Relaxed structures: PbS

In PbS, a fraction x of the Pb atoms was replaced by Mg. Every composition used one cell of 8 atoms with 4 of these sites, and the atoms and the lattice relaxed.

PbS (Fm-3m), relaxed in LAK (VASP):
{"group": "Fm-3m", "cell": {"a": 6.102}, "sites": [["Pb", "4a", 0, 0, 0], ["S", "4b", 0, 0, 0.5]]}

PbS (Fm-3m), relaxed in LDA (CP2K):
{"group": "Fm-3m", "cell": {"a": 5.809}, "sites": [["Pb", "4a", 0, 0, 0], ["S", "4b", 0, 0, 0.5]]}

MgPb3S4 (Pm-3m), unstable to distortion according to a learned potential, relaxed in LAK (VASP):
{"group": "Pm-3m", "cell": {"a": 5.948}, "sites": [["Mg", "1a", 0, 0, 0], ["Pb", "3c", 0, 0.5, 0.5], ["S", "1b", 0.5, 0.5, 0.5], ["S", "3d", 0, 0, 0.5]]}

MgPb3S4 (Pm-3m), unstable to distortion according to a learned potential, relaxed in LDA (CP2K):
{"group": "Pm-3m", "cell": {"a": 5.696}, "sites": [["Mg", "1a", 0, 0, 0], ["Pb", "3c", 0, 0.5, 0.5], ["S", "1b", 0.5, 0.5, 0.5], ["S", "3d", 0, 0, 0.5]]}

MgPbS2 (P4/mmm), relaxed in r2SCAN (VASP):
{"group": "P4/mmm", "cell": {"a": 4.013, "c": 5.667}, "sites": [["Mg", "1a", 0, 0, 0], ["Pb", "1d", 0.5, 0.5, 0.5], ["S", "1b", 0, 0, 0.5], ["S", "1c", 0.5, 0.5, 0]]}

MgPbS2 (P4/mmm), relaxed in LAK (VASP):
{"group": "P4/mmm", "cell": {"a": 4.071, "c": 5.746}, "sites": [["Mg", "1a", 0, 0, 0], ["Pb", "1d", 0.5, 0.5, 0.5], ["S", "1b", 0, 0, 0.5], ["S", "1c", 0.5, 0.5, 0]]}

MgPbS2 (P4/mmm), relaxed in LDA (CP2K):
{"group": "P4/mmm", "cell": {"a": 3.933, "c": 5.558}, "sites": [["Mg", "1a", 0, 0, 0], ["Pb", "1d", 0.5, 0.5, 0.5], ["S", "1b", 0, 0, 0.5], ["S", "1c", 0.5, 0.5, 0]]}

Mg3PbS4 (Pm-3m), relaxed in r2SCAN (VASP):
{"group": "Pm-3m", "cell": {"a": 5.463}, "sites": [["Mg", "3d", 0, 0, 0.5], ["Pb", "1b", 0.5, 0.5, 0.5], ["S", "1a", 0, 0, 0], ["S", "3c", 0, 0.5, 0.5]]}

Mg3PbS4 (Pm-3m), relaxed in LAK (VASP):
{"group": "Pm-3m", "cell": {"a": 5.513}, "sites": [["Mg", "3d", 0, 0, 0.5], ["Pb", "1b", 0.5, 0.5, 0.5], ["S", "1a", 0, 0, 0], ["S", "3c", 0, 0.5, 0.5]]}

Mg3PbS4 (Pm-3m), relaxed in LDA (CP2K):
{"group": "Pm-3m", "cell": {"a": 5.388}, "sites": [["Mg", "3d", 0, 0, 0.5], ["Pb", "1b", 0.5, 0.5, 0.5], ["S", "1a", 0, 0, 0], ["S", "3c", 0, 0.5, 0.5]]}

MgS (Fm-3m), relaxed in r2SCAN (VASP):
{"group": "Fm-3m", "cell": {"a": 5.193}, "sites": [["Mg", "4a", 0, 0, 0], ["S", "4b", 0, 0, 0.5]]}

MgS (Fm-3m), relaxed in LAK (VASP):
{"group": "Fm-3m", "cell": {"a": 5.206}, "sites": [["Mg", "4a", 0, 0, 0], ["S", "4b", 0, 0, 0.5]]}

MgS (Fm-3m), relaxed in LDA (CP2K):
{"group": "Fm-3m", "cell": {"a": 5.168}, "sites": [["Mg", "4a", 0, 0, 0], ["S", "4b", 0, 0, 0.5]]}
